TaNb3V4O20 (Pm)

The starting structure is Materials Project mp-1217943.

VASP relaxed the atoms and the lattice in PBE+U, with PBE PAW potentials (O, V_pv, Nb_pv, Ta_pv), a 520 eV cutoff, Gaussian smearing of 0.05 eV, U = 3.25 eV on V d and 3×4×2 k-points along the computed cell's own vectors. r2SCAN was run once at that geometry, with no U, from the same starting spins. The spins are collinear and spin–orbit coupling is left out, so no moment has an orbital part. An atom's moment is the part within a sphere round it, so the atoms' moments needn't add up to the cell's.

Computing times, on virtual CPUs of a shared Intel Xeon server
Method | k-points | Work | Runs | Total CPU time
PBE+U (VASP) | 3×4×2 | 1 cell of 28 atoms, relaxed | 4 | 3.6 h
r2SCAN (VASP) | 3×4×2 | 1 cell of 28 atoms, fixed geometry | 1 | 1.7 h
A total includes any relaxation, mostly from another method's geometry, and further runs for band edges, spin states, other properties or references, whose cells and meshes can differ.

The PBE+U formation energy is against the pure elements, each relaxed by the same method but with no U on V. It includes the fitted corrections of Wang et al. (2021) that the Materials Project uses: −0.687 eV for each O and −1.700 eV for each V. In a test on known compounds, such values lay typically 0.05 eV per atom from measured enthalpies, and over 0.18 in one case of ten. It doesn't show whether the crystal is stable against other compounds.

The crystal is monoclinic, Pm (No. 6), with a = 7.089 Å, b = 5.638 Å, c = 12.096 Å, β = 90.1°. These and the sites are of the conventional cell, and the computed one has 28 atoms.

Element | Site | Position | Spin moment in PBE+U (μB) | Spin moment in r2SCAN (μB)
O | 1b | 0.8238, 1/2, 0.0755 | 0.00 | 0.00
O | 1b | 0.6796, 1/2, 0.5755 | 0.00 | 0.00
O | 1a | 0.1772, 0, 0.9248 | 0.00 | 0.00
O | 1a | 0.3229, 0, 0.4228 | 0.00 | 0.00
O | 1b | 0.9687, 1/2, 0.2966 | 0.00 | 0.00
O | 1b | 0.5280, 1/2, 0.7960 | 0.00 | 0.00
O | 1a | 0.0300, 0, 0.7039 | 0.00 | 0.00
O | 1a | 0.4734, 0, 0.2049 | 0.00 | 0.00
O | 2c | 0.9994, 0.2509, 0.4993 | 0.00 | 0.00
O | 2c | 0.5000, 0.2499, 0.0006 | 0.00 | 0.00
O | 2c | 0.6595, 0.2511, 0.3772 | 0.00 | 0.00
O | 2c | 0.8414, 0.2496, 0.8755 | 0.00 | 0.00
O | 2c | 0.3427, 0.2506, 0.6227 | 0.00 | 0.00
O | 2c | 0.1592, 0.2502, 0.1255 | 0.00 | 0.00
V | 1b | 0.0296, 1/2, 0.1551 | 0.00 | 0.00
V | 1b | 0.4707, 1/2, 0.6532 | 0.00 | 0.00
V | 1a | 0.9703, 0, 0.8457 | 0.00 | 0.00
V | 1a | 0.5302, 0, 0.3465 | 0.00 | 0.00
Nb | 1b | 0.6555, 1/2, 0.9407 | 0.00 | 0.00
Nb | 1a | 0.1525, 0, 0.5577 | 0.00 | 0.00
Nb | 1a | 0.3431, 0, 0.0593 | 0.00 | 0.00
Ta | 1b | 0.8399, 1/2, 0.4406 | 0.00 | 0.00

Property | Method and value
Net spin moment of the 28-atom cell | PBE+U gives 0.00 μB, r2SCAN gives 0.00 μB
Formation energy | PBE+U gives −2.764 eV/atom
Volume | PBE+U gives 17.27 Å³ per atom

In PBE+U the state given has no atom with a moment of 0.1 μB or more, and a gap at the computed k-points. Its spins started with sizes of 3 μB on V and 0.6 μB on Nb. The crystal was first relaxed from a start with parallel spins, and two other patterns of signs were then tried at that geometry. Both ended with much the same moments as the first. An order that wasn't tried may lie lower. The relaxation kept the symmetry of the atoms and their starting spins. Any distortions of under 0.02 Å were then averaged out.